Relaxed structures: In2GaAlP3Sb

Biaxial strain was applied to In2GaAlP3Sb in the (001) plane. Positive strain is tensile. Indices refer to the conventional cell of the ordered crystal (Cm). The atoms and the rest of the lattice relaxed, so that the only stress is the imposed one.

In2GaAlP3Sb (Cm), relaxed in LC-ωPBE (our DFT code):
{"group": "Cm", "cell": {"a": 8.162, "b": 8.095, "c": 5.779, "beta": 90.01}, "sites": [["Al", "2a", 0.4857, 0, 0.4873], ["Ga", "2a", 0.0125, 0, 0.4906], ["In", "4b", 0.2505, 0.2393, 0.013], ["P", "2a", 0.2493, 0, 0.7303], ["P", "4b", 0.0007, 0.2487, 0.2682], ["Sb", "2a", 0.2502, 0.5, 0.7294]]}

In2GaAlP3Sb (Cm), relaxed in optB88-vdW (CP2K):
{"group": "Cm", "cell": {"a": 8.384, "b": 8.308, "c": 5.95, "beta": 90.11}, "sites": [["Al", "2a", 0.4848, 0, 0.5134], ["Ga", "2a", 0.014, 0, 0.5088], ["In", "4b", 0.2505, 0.2401, 0.9869], ["P", "2a", 0.252, 0, 0.2726], ["P", "4b", 0.0002, 0.2515, 0.7289], ["Sb", "2a", 0.2478, 0.5, 0.2737]]}

In2GaAlP3Sb (Cm), -2% biaxial strain in the (001) plane, relaxed in HSE06 (our DFT code):
{"group": "Cm", "cell": {"a": 8.124, "b": 8.053, "c": 5.986, "beta": 90.06}, "sites": [["Al", "2a", 0.4844, 0, 0.5133], ["Ga", "2a", 0.0129, 0, 0.5089], ["In", "4b", 0.2511, 0.2394, 0.987], ["P", "2a", 0.2504, 0, 0.2709], ["P", "4b", 0.0009, 0.2499, 0.7306], ["Sb", "2a", 0.2482, 0.5, 0.2716]]}

In2GaAlP3Sb (Cm), -2% biaxial strain in the (001) plane, relaxed in PBEsol (our DFT code):
{"group": "Cm", "cell": {"a": 8.099, "b": 8.026, "c": 5.966, "beta": 90.02}, "sites": [["Al", "2a", 0.4836, 0, 0.514], ["Ga", "2a", 0.0132, 0, 0.5089], ["In", "4b", 0.2513, 0.2394, 0.9867], ["P", "2a", 0.25, 0, 0.2707], ["P", "4b", 0.0012, 0.2493, 0.7303], ["Sb", "2a", 0.2482, 0.5, 0.2724]]}

In2GaAlP3Sb (Cm), -2% biaxial strain in the (001) plane, relaxed in r2SCAN (our DFT code):
{"group": "Cm", "cell": {"a": 8.125, "b": 8.053, "c": 5.991, "beta": 90.05}, "sites": [["Al", "2a", 0.4844, 0, 0.5134], ["Ga", "2a", 0.0129, 0, 0.509], ["In", "4b", 0.2511, 0.2392, 0.9869], ["P", "2a", 0.2502, 0, 0.2721], ["P", "4b", 0.001, 0.2497, 0.7299], ["Sb", "2a", 0.2484, 0.5, 0.2719]]}

In2GaAlP3Sb (Cm), -2% biaxial strain in the (001) plane, relaxed in optB88-vdW (CP2K):
{"group": "Cm", "cell": {"a": 8.216, "b": 8.142, "c": 6.066, "beta": 90.11}, "sites": [["Al", "2a", 0.4844, 0, 0.5136], ["Ga", "2a", 0.0146, 0, 0.5085], ["In", "4b", 0.2504, 0.24, 0.987], ["P", "2a", 0.2523, 0, 0.2725], ["P", "4b", 0.0001, 0.2513, 0.7289], ["Sb", "2a", 0.2477, 0.5, 0.2736]]}

In2GaAlP3Sb (Cm), -1% biaxial strain in the (001) plane, relaxed in HSE06 (our DFT code):
{"group": "Cm", "cell": {"a": 8.207, "b": 8.135, "c": 5.929, "beta": 90.06}, "sites": [["Al", "2a", 0.4847, 0, 0.5133], ["Ga", "2a", 0.0128, 0, 0.5089], ["In", "4b", 0.251, 0.2395, 0.9869], ["P", "2a", 0.2504, 0, 0.2709], ["P", "4b", 0.0008, 0.25, 0.7306], ["Sb", "2a", 0.2484, 0.5, 0.2718]]}

In2GaAlP3Sb (Cm), -1% biaxial strain in the (001) plane, relaxed in PBEsol (our DFT code):
{"group": "Cm", "cell": {"a": 8.181, "b": 8.107, "c": 5.906, "beta": 90.02}, "sites": [["Al", "2a", 0.4839, 0, 0.514], ["Ga", "2a", 0.0131, 0, 0.5089], ["In", "4b", 0.2512, 0.2394, 0.9866], ["P", "2a", 0.2499, 0, 0.2708], ["P", "4b", 0.0012, 0.2493, 0.7303], ["Sb", "2a", 0.2483, 0.5, 0.2726]]}

In2GaAlP3Sb (Cm), -1% biaxial strain in the (001) plane, relaxed in r2SCAN (our DFT code):
{"group": "Cm", "cell": {"a": 8.208, "b": 8.135, "c": 5.934, "beta": 90.05}, "sites": [["Al", "2a", 0.4847, 0, 0.5134], ["Ga", "2a", 0.0127, 0, 0.509], ["In", "4b", 0.251, 0.2393, 0.9868], ["P", "2a", 0.2502, 0, 0.2721], ["P", "4b", 0.0009, 0.2498, 0.7299], ["Sb", "2a", 0.2486, 0.5, 0.272]]}

In2GaAlP3Sb (Cm), -1% biaxial strain in the (001) plane, relaxed in optB88-vdW (CP2K):
{"group": "Cm", "cell": {"a": 8.3, "b": 8.225, "c": 6.009, "beta": 90.11}, "sites": [["Al", "2a", 0.4847, 0, 0.5138], ["Ga", "2a", 0.0141, 0, 0.5082], ["In", "4b", 0.2505, 0.2399, 0.987], ["P", "2a", 0.2523, 0, 0.2728], ["P", "4b", 0.0002, 0.2513, 0.7289], ["Sb", "2a", 0.2476, 0.5, 0.2734]]}

In2GaAlP3Sb (Cm), +1% biaxial strain in the (001) plane, relaxed in HSE06 (our DFT code):
{"group": "Cm", "cell": {"a": 8.373, "b": 8.3, "c": 5.813, "beta": 90.06}, "sites": [["Al", "2a", 0.4853, 0, 0.5133], ["Ga", "2a", 0.0126, 0, 0.5089], ["In", "4b", 0.2508, 0.2397, 0.9868], ["P", "2a", 0.2504, 0, 0.271], ["P", "4b", 0.0007, 0.2501, 0.7305], ["Sb", "2a", 0.2487, 0.5, 0.2721]]}

In2GaAlP3Sb (Cm), +1% biaxial strain in the (001) plane, relaxed in PBEsol (our DFT code):
{"group": "Cm", "cell": {"a": 8.347, "b": 8.271, "c": 5.783, "beta": 90.03}, "sites": [["Al", "2a", 0.4844, 0, 0.514], ["Ga", "2a", 0.0129, 0, 0.5089], ["In", "4b", 0.2511, 0.2396, 0.9864], ["P", "2a", 0.2499, 0, 0.271], ["P", "4b", 0.001, 0.2495, 0.73], ["Sb", "2a", 0.2487, 0.5, 0.2731]]}

In2GaAlP3Sb (Cm), +1% biaxial strain in the (001) plane, relaxed in r2SCAN (our DFT code):
{"group": "Cm", "cell": {"a": 8.374, "b": 8.299, "c": 5.817, "beta": 90.05}, "sites": [["Al", "2a", 0.4852, 0, 0.5134], ["Ga", "2a", 0.0125, 0, 0.5089], ["In", "4b", 0.2508, 0.2394, 0.9867], ["P", "2a", 0.2502, 0, 0.2722], ["P", "4b", 0.0008, 0.2499, 0.7298], ["Sb", "2a", 0.2489, 0.5, 0.2723]]}

In2GaAlP3Sb (Cm), +1% biaxial strain in the (001) plane, relaxed in optB88-vdW (CP2K):
{"group": "Cm", "cell": {"a": 8.468, "b": 8.391, "c": 5.89, "beta": 90.12}, "sites": [["Al", "2a", 0.485, 0, 0.5134], ["Ga", "2a", 0.0136, 0, 0.5089], ["In", "4b", 0.2506, 0.24, 0.9868], ["P", "2a", 0.2519, 0, 0.2727], ["P", "4b", 0.0003, 0.2517, 0.7288], ["Sb", "2a", 0.2478, 0.5, 0.2738]]}

In2GaAlP3Sb (Cm), +2% biaxial strain in the (001) plane, relaxed in HSE06 (our DFT code):
{"group": "Cm", "cell": {"a": 8.456, "b": 8.382, "c": 5.754, "beta": 90.06}, "sites": [["Al", "2a", 0.4855, 0, 0.5134], ["Ga", "2a", 0.0125, 0, 0.5088], ["In", "4b", 0.2508, 0.2398, 0.9867], ["P", "2a", 0.2504, 0, 0.2711], ["P", "4b", 0.0006, 0.2502, 0.7305], ["Sb", "2a", 0.2488, 0.5, 0.2723]]}

In2GaAlP3Sb (Cm), +2% biaxial strain in the (001) plane, relaxed in PBEsol (our DFT code):
{"group": "Cm", "cell": {"a": 8.429, "b": 8.353, "c": 5.72, "beta": 90.03}, "sites": [["Al", "2a", 0.4847, 0, 0.5141], ["Ga", "2a", 0.0128, 0, 0.5089], ["In", "4b", 0.251, 0.2397, 0.9863], ["P", "2a", 0.2499, 0, 0.2711], ["P", "4b", 0.0009, 0.2495, 0.7299], ["Sb", "2a", 0.2488, 0.5, 0.2734]]}

In2GaAlP3Sb (Cm), +2% biaxial strain in the (001) plane, relaxed in r2SCAN (our DFT code):
{"group": "Cm", "cell": {"a": 8.457, "b": 8.381, "c": 5.757, "beta": 90.05}, "sites": [["Al", "2a", 0.4854, 0, 0.5135], ["Ga", "2a", 0.0124, 0, 0.5089], ["In", "4b", 0.2508, 0.2395, 0.9866], ["P", "2a", 0.2502, 0, 0.2723], ["P", "4b", 0.0007, 0.25, 0.7298], ["Sb", "2a", 0.249, 0.5, 0.2726]]}

In2GaAlP3Sb (Cm), +2% biaxial strain in the (001) plane, relaxed in LC-ωPBE (our DFT code):
{"group": "Cm", "cell": {"a": 8.324, "b": 8.258, "c": 5.66, "beta": 90.01}, "sites": [["Al", "2a", 0.4863, 0, 0.4872], ["Ga", "2a", 0.0121, 0, 0.4907], ["In", "4b", 0.2504, 0.2394, 0.0131], ["P", "2a", 0.2493, 0, 0.73], ["P", "4b", 0.0006, 0.2488, 0.2682], ["Sb", "2a", 0.2503, 0.5, 0.7295]]}

In2GaAlP3Sb (Cm), +2% biaxial strain in the (001) plane, relaxed in optB88-vdW (CP2K):
{"group": "Cm", "cell": {"a": 8.552, "b": 8.474, "c": 5.831, "beta": 90.12}, "sites": [["Al", "2a", 0.4851, 0, 0.5132], ["Ga", "2a", 0.0136, 0, 0.5092], ["In", "4b", 0.2505, 0.2401, 0.9867], ["P", "2a", 0.2518, 0, 0.2727], ["P", "4b", 0.0002, 0.2519, 0.7287], ["Sb", "2a", 0.248, 0.5, 0.274]]}

In2GaAlP3Sb (Cm), +2% biaxial strain in the (001) plane, other dimensions held, relaxed in HSE06 (our DFT code):
{"group": "Cm", "cell": {"a": 8.456, "b": 8.382, "c": 5.872, "beta": 90.06}, "sites": [["Al", "2a", 0.4855, 0, 0.513], ["Ga", "2a", 0.0125, 0, 0.5087], ["In", "4b", 0.2507, 0.2399, 0.987], ["P", "2a", 0.2505, 0, 0.2708], ["P", "4b", 0.0006, 0.2503, 0.7309], ["Sb", "2a", 0.2488, 0.5, 0.2717]]}

In2GaAlP3Sb (Cm), +2% biaxial strain in the (001) plane, other dimensions held, relaxed in PBEsol (our DFT code):
{"group": "Cm", "cell": {"a": 8.429, "b": 8.353, "c": 5.845, "beta": 90.03}, "sites": [["Al", "2a", 0.4848, 0, 0.5136], ["Ga", "2a", 0.0128, 0, 0.5088], ["In", "4b", 0.2509, 0.2398, 0.9867], ["P", "2a", 0.25, 0, 0.2708], ["P", "4b", 0.0009, 0.2497, 0.7304], ["Sb", "2a", 0.2489, 0.5, 0.2725]]}

In2GaAlP3Sb (Cm), +2% biaxial strain in the (001) plane, other dimensions held, relaxed in r2SCAN (our DFT code):
{"group": "Cm", "cell": {"a": 8.457, "b": 8.381, "c": 5.876, "beta": 90.05}, "sites": [["Al", "2a", 0.4854, 0, 0.5131], ["Ga", "2a", 0.0124, 0, 0.5087], ["In", "4b", 0.2507, 0.2397, 0.9869], ["P", "2a", 0.2503, 0, 0.2719], ["P", "4b", 0.0006, 0.2501, 0.7302], ["Sb", "2a", 0.249, 0.5, 0.2719]]}

In2GaAlP3Sb (Cm), +2% biaxial strain in the (001) plane, other dimensions held, relaxed in optB88-vdW (CP2K):
{"group": "Cm", "cell": {"a": 8.552, "b": 8.474, "c": 5.95, "beta": 90.12}, "sites": [["Al", "2a", 0.4851, 0, 0.5131], ["Ga", "2a", 0.0138, 0, 0.5087], ["In", "4b", 0.2504, 0.2403, 0.987], ["P", "2a", 0.2521, 0, 0.2724], ["P", "4b", 0.0001, 0.252, 0.7292], ["Sb", "2a", 0.248, 0.5, 0.2735]]}
